Relaxed structures: Li2TiGeO5

Hydrostatic pressure was applied to Li2TiGeO5. The atoms and the lattice relaxed at each pressure.

Li2TiGeO5 (P4/nmm), at 5 GPa, relaxed in PBEsol (VASP):
{"group": "P4/nmm", "origin": 2, "cell": {"a": 6.582, "c": 4.241}, "sites": [["Ge", "2a", 0.25, 0.75, 0], ["Li", "4e", 0, 0, 0.5], ["O", "2c", 0.25, 0.25, 0.7134], ["O", "8i", 0.0357, 0.75, 0.7579], ["Ti", "2c", 0.25, 0.25, 0.1171]]}

Li2TiGeO5 (P4/nmm), at 10 GPa, relaxed in PBEsol (VASP):
{"group": "P4/nmm", "origin": 2, "cell": {"a": 6.56, "c": 4.107}, "sites": [["Ge", "2a", 0.25, 0.75, 0], ["Li", "4e", 0, 0, 0.5], ["O", "2c", 0.25, 0.25, 0.7069], ["O", "8i", 0.0357, 0.75, 0.7527], ["Ti", "2c", 0.25, 0.25, 0.1242]]}

Li2TiGeO5 (P4/nmm), at 15 GPa, relaxed in PBEsol (VASP):
{"group": "P4/nmm", "origin": 2, "cell": {"a": 6.534, "c": 4.013}, "sites": [["Ge", "2a", 0.25, 0.75, 0], ["Li", "4e", 0, 0, 0.5], ["O", "2c", 0.25, 0.25, 0.7026], ["O", "8i", 0.0357, 0.75, 0.7486], ["Ti", "2c", 0.25, 0.25, 0.1298]]}
